Relaxed structures: Sc2In2AlGaN6

In Sc2In2AlGaN6, every Ga atom was replaced by B or Y. Each began in the structure of Sc2In2AlGaN6, and the atoms and the lattice relaxed within its symmetry.

Sc2In2AlGaN6 (Cm), relaxed in PBE (VASP):
{"group": "Cm", "cell": {"a": 5.944, "b": 10.345, "c": 10.761, "beta": 90.17}, "sites": [["Al", "2a", 0.1733, 0.5, 0.7448], ["Al", "2a", 0.4922, 0.5, 0.9938], ["Ga", "2a", 0.1742, 0.5, 0.2416], ["Ga", "2a", 0.4929, 0.5, 0.4973], ["In", "4b", 0.0033, 0.3363, 0.4944], ["In", "4b", 0.0034, 0.3365, 0.9902], ["N", "2a", 0.1905, 0.5, 0.425], ["N", "2a", 0.1982, 0.5, 0.9227], ["N", "2a", 0.4745, 0.5, 0.6806], ["N", "2a", 0.4818, 0.5, 0.1713], ["N", "4b", 0.0073, 0.3411, 0.1943], ["N", "4b", 0.0119, 0.3455, 0.6994], ["N", "4b", 0.1485, 0.1501, 0.9366], ["N", "4b", 0.1529, 0.1542, 0.4364], ["Sc", "4b", 0.1608, 0.1629, 0.2396], ["Sc", "4b", 0.1616, 0.1632, 0.7416]]}
